Relaxed structures: ZnSnO3

In ZnSnO3, one Sn atom in 8 was replaced by Al or Ga. All runs used one cell of 40 atoms, in which the atoms and the lattice relaxed.

Al substituting for Sn in ZnSnO3 (R3c), 1 in 8, relaxed in r2SCAN (VASP):
{"group": "R3", "cell": {"a": 10.47, "c": 13.975}, "sites": [["Al", "3a", 0, 0, 0.0005], ["O", "9b", 0.0038, 0.1547, 0.4034], ["O", "9b", 0.0047, 0.3523, 0.9021], ["O", "9b", 0.0055, 0.6563, 0.4055], ["O", "9b", 0.0126, 0.1836, 0.7386], ["O", "9b", 0.0131, 0.8616, 0.9078], ["O", "9b", 0.0135, 0.8285, 0.2373], ["O", "9b", 0.1675, 0.6776, 0.239], ["O", "9b", 0.1704, 0.0226, 0.0667], ["Sn", "3a", 0, 0, 0.5026], ["Sn", "9b", 0.1667, 0.8317, 0.8343], ["Sn", "9b", 0.1672, 0.8316, 0.3342], ["Zn", "3a", 0, 0, 0.2851], ["Zn", "3a", 0, 0, 0.7967], ["Zn", "9b", 0.0077, 0.5003, 0.7799], ["Zn", "9b", 0.1719, 0.3447, 0.6191]]}

Al substituting for Sn in ZnSnO3 (R3c), 1 in 8, relaxed in PBEsol (VASP):
{"group": "R3", "cell": {"a": 10.482, "c": 13.959}, "sites": [["Al", "3a", 0, 0, 0.0006], ["O", "9b", 0.0026, 0.1536, 0.403], ["O", "9b", 0.0031, 0.3518, 0.9016], ["O", "9b", 0.0042, 0.6553, 0.4049], ["O", "9b", 0.0121, 0.8612, 0.9076], ["O", "9b", 0.014, 0.1837, 0.7378], ["O", "9b", 0.0148, 0.8302, 0.2368], ["O", "9b", 0.1661, 0.6776, 0.2384], ["O", "9b", 0.171, 0.0225, 0.0666], ["Sn", "3a", 0, 0, 0.5035], ["Sn", "9b", 0.1667, 0.8316, 0.8351], ["Sn", "9b", 0.1674, 0.8317, 0.3348], ["Zn", "3a", 0, 0, 0.2867], ["Zn", "3a", 0, 0, 0.7963], ["Zn", "9b", 0.0079, 0.5003, 0.7803], ["Zn", "9b", 0.1719, 0.3445, 0.6202]]}

Al substituting for Sn in ZnSnO3 (R3c), 1 in 8, relaxed in LDA (CP2K):
{"group": "R3", "cell": {"a": 10.379, "c": 13.76}, "sites": [["Al", "3a", 0, 0, 0.0011], ["O", "9b", 0.0027, 0.1535, 0.4028], ["O", "9b", 0.0033, 0.3518, 0.9018], ["O", "9b", 0.0048, 0.6551, 0.4048], ["O", "9b", 0.0123, 0.8612, 0.9072], ["O", "9b", 0.0137, 0.1837, 0.7379], ["O", "9b", 0.0149, 0.8297, 0.2366], ["O", "9b", 0.1665, 0.6782, 0.2382], ["O", "9b", 0.1716, 0.0224, 0.0667], ["Sn", "3a", 0, 0, 0.5044], ["Sn", "9b", 0.167, 0.8319, 0.8359], ["Sn", "9b", 0.1674, 0.8319, 0.3357], ["Zn", "3a", 0, 0, 0.2855], ["Zn", "3a", 0, 0, 0.7958], ["Zn", "9b", 0.0076, 0.5006, 0.78], ["Zn", "9b", 0.1721, 0.3444, 0.6197]]}

Ga substituting for Sn in ZnSnO3 (R3c), 1 in 8, relaxed in r2SCAN (VASP):
{"group": "R3", "cell": {"a": 10.5, "c": 14.006}, "sites": [["Ga", "3a", 0, 0, 0.0035], ["O", "9b", 0.0043, 0.6552, 0.4044], ["O", "9b", 0.0049, 0.3524, 0.9028], ["O", "9b", 0.0054, 0.1548, 0.4039], ["O", "9b", 0.0097, 0.857, 0.9047], ["O", "9b", 0.0124, 0.183, 0.7382], ["O", "9b", 0.0133, 0.8287, 0.2373], ["O", "9b", 0.1682, 0.6791, 0.2384], ["O", "9b", 0.1764, 0.0216, 0.0675], ["Sn", "3a", 0, 0, 0.5028], ["Sn", "9b", 0.1667, 0.8318, 0.8345], ["Sn", "9b", 0.1669, 0.8315, 0.3344], ["Zn", "3a", 0, 0, 0.2855], ["Zn", "3a", 0, 0, 0.7974], ["Zn", "9b", 0.0043, 0.4991, 0.7808], ["Zn", "9b", 0.1705, 0.3425, 0.6196]]}

Ga substituting for Sn in ZnSnO3 (R3c), 1 in 8, relaxed in PBEsol (VASP):
{"group": "R3", "cell": {"a": 10.51, "c": 13.99}, "sites": [["Ga", "3a", 0, 0, 0.0048], ["O", "9b", 0.0032, 0.3516, 0.9021], ["O", "9b", 0.0032, 0.654, 0.4036], ["O", "9b", 0.0037, 0.1535, 0.4031], ["O", "9b", 0.0084, 0.8568, 0.9045], ["O", "9b", 0.0141, 0.1829, 0.7371], ["O", "9b", 0.0149, 0.8304, 0.2365], ["O", "9b", 0.1669, 0.6794, 0.2374], ["O", "9b", 0.177, 0.0212, 0.0673], ["Sn", "3a", 0, 0, 0.5034], ["Sn", "9b", 0.1667, 0.832, 0.8354], ["Sn", "9b", 0.1672, 0.8319, 0.3351], ["Zn", "3a", 0, 0, 0.2867], ["Zn", "3a", 0, 0, 0.7976], ["Zn", "9b", 0.0045, 0.4997, 0.7824], ["Zn", "9b", 0.1707, 0.3421, 0.6208]]}

Ga substituting for Sn in ZnSnO3 (R3c), 1 in 8, relaxed in LDA (CP2K):
{"group": "R3", "cell": {"a": 10.408, "c": 13.795}, "sites": [["Ga", "3a", 0, 0, 0.0056], ["O", "9b", 0.0033, 0.3519, 0.9022], ["O", "9b", 0.0036, 0.6537, 0.4033], ["O", "9b", 0.0041, 0.1535, 0.403], ["O", "9b", 0.0088, 0.8568, 0.9043], ["O", "9b", 0.0137, 0.1828, 0.7371], ["O", "9b", 0.0146, 0.8298, 0.2365], ["O", "9b", 0.1672, 0.68, 0.2371], ["O", "9b", 0.1768, 0.4889, 0.7343], ["Sn", "3a", 0, 0, 0.5042], ["Sn", "9b", 0.167, 0.8322, 0.8362], ["Sn", "9b", 0.1671, 0.8318, 0.336], ["Zn", "3a", 0, 0, 0.2857], ["Zn", "3a", 0, 0, 0.7971], ["Zn", "9b", 0.0041, 0.4998, 0.7818], ["Zn", "9b", 0.1706, 0.3419, 0.6202]]}
